Monoclinic CrFeSe2F2 from first principles

This crystal was derived from MnSeF (P3m1) by replacing 50% of the Mn by Fe in an ordered pattern, then replacing Mn by Cr.

The geometry is from rev-vdW-DF2 (VASP, 520 eV cutoff) under symmetry constraints. Single-point runs followed with r2SCAN-L (VASP).

Computing times, on virtual CPUs of a shared Intel Xeon server
Method | k-points | One run
rev-vdW-DF2 (VASP) | 7×11×7 | 2.7 min on 16 CPUs
r2SCAN-L (VASP) | 7×11×7 | 21 min on 8 CPUs
One run is the wall time to compute the 6-atom cell from scratch, at fixed geometry with those k-points, plus any analysis of its bands, orbitals and charges, which differs between methods.

r2SCAN-L is an orbital-free form of r2SCAN, which takes the density's Laplacian in place of the kinetic energy density. The density of states is a broadened average over interpolated bands, and can be 20% or more from the value at the Fermi level itself. The spins were started parallel, and another order may lie lower.

The crystal is monoclinic (Pm). Its primitive cell in extended XYZ format, in Å:
6
Lattice="-0.0053 -0.003 -5.3698 1.6388 -2.8385 0 -4.8872 -2.8216 -0.0048" pbc="T T T"
F -3.331 -1.923 -0.973
F 0.062 -1.857 -0.967
Cr -4.871 -2.812 -5.346
Fe -1.617 -2.826 -5.226
Se -3.296 -3.795 -3.788
Se -1.613 -0.931 -3.755

Property | rev-vdW-DF2 | r2SCAN-L
Formation energy (eV/atom) | −1.102 | n/a
Spin moment per atom (μB) | 0.96 | 0.99
Volume per atom (Å³) | 16.55 | n/a
Density of states at E_F (states/eV per atom) | 0.74 | 0.34

It has no band gap in rev-vdW-DF2, and the states at the Fermi level are mainly Fe d. The hybrid HSE06 in the program VASP has no result, as it failed a test of convergence. PBEsol+DMFT in the program w2dynamics has no result, as it moved more charge than its fixed density allows.